Relaxed structures: AgI

In strained AgI, one I atom in 16 was replaced by S, Se or Te. All runs used one cell of 32 atoms, in which the atoms and the lattice normal to the strained plane relaxed.

AgI (I4/mmm), under -0.8% of biaxial strain in the (001) plane, relaxed in PBEsol (VASP):
{"group": "I4/mmm", "cell": {"a": 4.198, "c": 6.028}, "sites": [["Ag", "2a", 0, 0, 0], ["I", "2b", 0, 0, 0.5]]}

AgI (I4/mmm), under -0.8% of biaxial strain in the (001) plane, relaxed in r2SCAN (VASP):
{"group": "I4/mmm", "cell": {"a": 4.198, "c": 6.332}, "sites": [["Ag", "2a", 0, 0, 0], ["I", "2b", 0, 0, 0.5]]}

S substituting for I in AgI (I4/mmm), under -0.8% of biaxial strain in the (001) plane, 1 in 16, relaxed in PBEsol (VASP):
{"group": "I4/mmm", "cell": {"a": 11.874, "c": 11.882}, "sites": [["Ag", "4d", 0, 0.5, 0.25], ["Ag", "4e", 0, 0, 0.2807], ["Ag", "8f", 0.25, 0.25, 0.25], ["Ag", "8i", 0, 0.25, 0], ["Ag", "8j", 0, 0.2198, 0.5], ["I", "2a", 0, 0, 0], ["I", "4c", 0, 0.5, 0], ["I", "8h", 0.2493, 0.2493, 0.5], ["I", "16n", 0, 0.2496, 0.2502], ["S", "2b", 0, 0, 0.5]]}

Se substituting for I in AgI (I4/mmm), under -0.8% of biaxial strain in the (001) plane, 1 in 16, relaxed in PBEsol (VASP):
{"group": "I4/mmm", "cell": {"a": 11.874, "c": 11.921}, "sites": [["Ag", "4d", 0, 0.5, 0.25], ["Ag", "4e", 0, 0, 0.2713], ["Ag", "8f", 0.25, 0.25, 0.25], ["Ag", "8i", 0, 0.2499, 0], ["Ag", "8j", 0, 0.2299, 0.5], ["I", "2a", 0, 0, 0], ["I", "4c", 0, 0.5, 0], ["I", "8h", 0.2497, 0.2497, 0.5], ["I", "16n", 0, 0.2501, 0.2494], ["Se", "2b", 0, 0, 0.5]]}

Te substituting for I in AgI (I4/mmm), under -0.8% of biaxial strain in the (001) plane, 1 in 16, relaxed in PBEsol (VASP):
{"group": "I4/mmm", "cell": {"a": 11.874, "c": 11.998}, "sites": [["Ag", "4d", 0, 0.5, 0.25], ["Ag", "4e", 0, 0, 0.2617], ["Ag", "8f", 0.25, 0.25, 0.25], ["Ag", "8i", 0, 0.2498, 0], ["Ag", "8j", 0, 0.2405, 0.5], ["I", "2a", 0, 0, 0], ["I", "4c", 0, 0.5, 0], ["I", "8h", 0.2492, 0.2492, 0], ["I", "16n", 0, 0.2513, 0.2477], ["Te", "2b", 0, 0, 0.5]]}

Te substituting for I in AgI (I4/mmm), under -0.8% of biaxial strain in the (001) plane, 1 in 16, relaxed in r2SCAN (VASP):
{"group": "I4/mmm", "cell": {"a": 11.874, "c": 12.757}, "sites": [["Ag", "4d", 0, 0.5, 0.25], ["Ag", "4e", 0, 0, 0.2776], ["Ag", "8f", 0.25, 0.25, 0.25], ["Ag", "8i", 0, 0.2486, 0], ["Ag", "8j", 0, 0.2417, 0.5], ["I", "2a", 0, 0, 0], ["I", "4c", 0, 0.5, 0], ["I", "8h", 0.2489, 0.2489, 0.5], ["I", "16n", 0, 0.251, 0.2445], ["Te", "2b", 0, 0, 0.5]]}
